Crystal record: Li2MnVF10 (P-1)

The starting structure is that of LiVF5 (P-1), with the V on one of its sites replaced by Mn.

VASP relaxed the atoms and the lattice in PBE+U, with PBE PAW potentials (Li_sv, F, V_pv, Mn_pv), a 520 eV cutoff, Gaussian smearing of 0.05 eV, U = 3.25 eV on V d, U = 3.9 eV on Mn d and 5×4×4 k-points along the computed cell's own vectors. r2SCAN was run once at that geometry, with no U, from the same starting spins. The spins are collinear and spin–orbit coupling is left out, so no moment has an orbital part. An atom's moment is the part within a sphere round it, so the atoms' moments needn't add up to the cell's. In a test, such moments on V to Ni lay typically 0.2 to 0.4 μB from measured ordered moments. In a test, a search of spin orders like the one below ended with antiparallel spins for three in four known antiferromagnets, and with parallel ones for seven in eight ferromagnets.

Computing times, on virtual CPUs of a shared server
Method | k-points | Work | Runs | Total CPU time
PBE+U (VASP) | 5×4×4 | 1 cell of 14 atoms, relaxed | 11 | 13 h
r2SCAN (VASP) | 5×4×4 | 1 cell of 14 atoms, fixed geometry | 1 | 76 min
A total includes any relaxation, mostly from another method's geometry, and further runs for band edges, spin states, other properties or references, whose cells and meshes can differ.

The PBE+U formation energy is against the pure elements, each relaxed by the same method but with no U on V or Mn. It includes the fitted corrections of Wang et al. (2021) that the Materials Project uses: −0.462 eV for each F, −1.700 eV for each V and −1.668 eV for each Mn. In a test on known compounds, such values lay typically 0.05 eV per atom from measured enthalpies, and over 0.18 in one case of ten. It doesn't show whether the crystal is stable against other compounds.

The crystal is triclinic (P-1). Its 14-atom cell in POSCAR format:
Li2MnVF10
1.0
5.62 0.3886 -0.1952
-1.6266 5.4411 0.1896
-1.67 -2.5052 6.6357
Li F V Mn
2 10 1 1
Direct
0.3319 0.6684 0.7834
0.6681 0.3316 0.2166
0.2329 0.3181 0.6386
0.7565 0.1553 0.403
0.2435 0.8447 0.597
0.8975 0.277 0.0783
0.1222 0.9992 0.2716
0.7671 0.6819 0.3614
0.3207 0.2064 0.0416
0.6793 0.7936 0.9584
0.8778 0.0008 0.7284
0.1025 0.723 0.9217
0 0 0.5
0 0 0

Spin moments in μB, in the same order of atoms:
PBE+U: 0.00 0.00 −0.01 0.01 0.01 0.01 −0.02 −0.01 0.01 0.01 −0.02 0.01 0.96 2.98
r2SCAN: 0.00 0.00 −0.02 0.01 0.01 0.04 −0.01 −0.02 0.04 0.04 −0.01 0.04 0.90 2.87

Property | Method and value
Net spin moment of the 14-atom cell | PBE+U gives 4.00 μB, r2SCAN gives 4.00 μB
Formation energy | PBE+U gives −2.928 eV/atom
Volume | PBE+U gives 14.79 Å³ per atom

In PBE+U the state given has parallel spins, and a gap at the computed k-points. Its spins started with sizes of 3 μB on V and 5 μB on Mn. The crystal was first relaxed from a start with parallel spins, and two other patterns of signs were then tried at that geometry. The first state is the one given. The nearest other had antiparallel spins that cancel, and lay within 1 meV per atom of Mn or V of it, above or below. So small a difference leaves the true order open. The relaxation kept the symmetry of the atoms and their starting spins. Any distortions of under 0.02 Å were then averaged out.